Relaxed structures: GaAl

One point defect at a time was put into GaAl: Al vacancy (next to 8 Al and 4 Ga); Ga vacancy (next to 9 Al and 3 Ga); Ga vacancy (next to 5 Al and 7 Ga). The perfect cell has 32 atoms. Its lattice was held, and the atoms relaxed.

GaAl (Pm), relaxed in PBEsol:
{"group": "Pm", "cell": {"a": 4.96, "b": 2.92, "c": 9.412, "beta": 100.46}, "sites": [["Al", "1a", 0.7466, 0, 0.2489], ["Al", "1b", 0.2485, 0.5, 0.2493], ["Al", "1b", 0.496, 0.5, 0.0011], ["Al", "1b", 0.7568, 0.5, 0.7489], ["Ga", "1a", 0.2573, 0, 0.7539], ["Ga", "1a", 0.5018, 0, 0.499], ["Ga", "1a", 0.9921, 0, 0.0019], ["Ga", "1b", 0.0009, 0.5, 0.4971]]}

A neutral Al vacancy (next to 8 Al and 4 Ga) in GaAl (Pm), 32-atom cell, relaxed in PBEsol:
31
Lattice="-4.9601 -5.8397 0.0131 -4.9601 5.8397 0.0131 1.6836 0 -9.2605" pbc="T T T"
Ga -4.969 -2.923 -6.954
Ga 0.042 0 -6.987
Ga -4.969 2.923 -6.954
Al -2.508 -4.379 -6.914
Al -2.495 -1.446 -6.931
Ga -5.013 0 -6.931
Al -2.495 1.446 -6.931
Al -2.508 4.379 -6.914
Ga -1.637 -2.883 -4.633
Ga -4.146 -1.47 -4.598
Ga -1.647 0 -4.647
Ga -4.146 1.47 -4.598
Ga -1.637 2.883 -4.633
Ga -4.06 -4.44 -4.477
Ga -6.63 0 -4.544
Ga -4.06 4.44 -4.477
Al -5.741 -4.401 -2.304
Al -3.282 -2.912 -2.294
Al -5.829 -1.439 -2.31
Al -3.29 0 -2.303
Al -5.829 1.439 -2.31
Al -3.282 2.912 -2.294
Al -5.741 4.401 -2.304
Ga -9.82 0 -0.089
Ga -4.92 -2.907 -0.008
Al -2.439 -1.454 0
Al -7.449 -1.437 -0.042
Ga -4.928 0 0.009
Al -7.449 1.437 -0.042
Al -2.439 1.454 0
Ga -4.92 2.907 -0.008

A neutral Ga vacancy (next to 9 Al and 3 Ga) in GaAl (Pm), 32-atom cell, relaxed in PBEsol:
31
Lattice="-4.9601 -5.8397 0.0131 -4.9601 5.8397 0.0131 1.6836 0 -9.2605" pbc="T T T"
Ga 0.083 0 -7.114
Al -2.512 -4.417 -6.954
Ga -4.958 -2.891 -6.956
Ga -4.958 2.891 -6.956
Al -2.512 4.417 -6.954
Al -2.463 -1.463 -6.932
Ga -4.972 0 -6.931
Al -2.463 1.463 -6.932
Ga -1.599 0 -4.677
Ga -4.128 -4.383 -4.599
Ga -1.644 -2.916 -4.615
Ga -4.128 -1.441 -4.583
Ga -6.636 0 -4.554
Ga -4.128 1.441 -4.583
Ga -1.644 2.916 -4.615
Ga -4.128 4.383 -4.599
Al -3.282 -2.909 -2.299
Al -5.785 -1.474 -2.276
Al -0.788 -1.414 -2.261
Al -3.27 0 -2.31
Al -0.788 1.414 -2.261
Al -5.785 1.474 -2.276
Al -3.282 2.909 -2.299
Al -8.295 0 -2.22
Ga -4.933 -3.029 0.006
Al -2.463 -1.457 -0.009
Al -7.478 -1.425 0.015
Ga -4.939 0 -0.001
Al -7.478 1.425 0.015
Al -2.463 1.457 -0.009
Ga -4.933 3.029 0.006

A neutral Ga vacancy (next to 5 Al and 7 Ga) in GaAl (Pm), 32-atom cell, relaxed in PBEsol:
31
Lattice="-4.9601 -5.8397 0.0131 -4.9601 5.8397 0.0131 1.6836 0 -9.2605" pbc="T T T"
Al -5.723 -1.477 -9.233
Ga -3.281 0 -9.209
Al -5.723 1.477 -9.233
Ga -0.034 0 -6.993
Ga -4.981 -2.963 -6.949
Al -2.538 -1.471 -6.909
Al -7.438 -1.426 -6.888
Al -7.438 1.426 -6.888
Al -2.538 1.471 -6.909
Ga -4.981 2.963 -6.949
Ga -5.053 0 -6.843
Ga -3.997 -4.436 -4.582
Ga -6.587 -2.864 -4.613
Ga -4.189 -1.43 -4.591
Ga -1.625 0 -4.634
Ga -4.189 1.43 -4.591
Ga -6.587 2.864 -4.613
Ga -3.997 4.436 -4.582
Al -5.748 -4.37 -2.336
Al -3.281 -2.897 -2.304
Al -5.795 -1.42 -2.34
Al -8.2 0 -2.298
Al -3.282 0 -2.296
Al -5.795 1.42 -2.34
Al -3.281 2.897 -2.304
Al -5.748 4.37 -2.336
Ga -4.919 -2.922 -0.01
Al -2.458 -1.443 -0.012
Ga -9.842 0 -0.029
Al -2.458 1.443 -0.012
Ga -4.919 2.922 -0.01
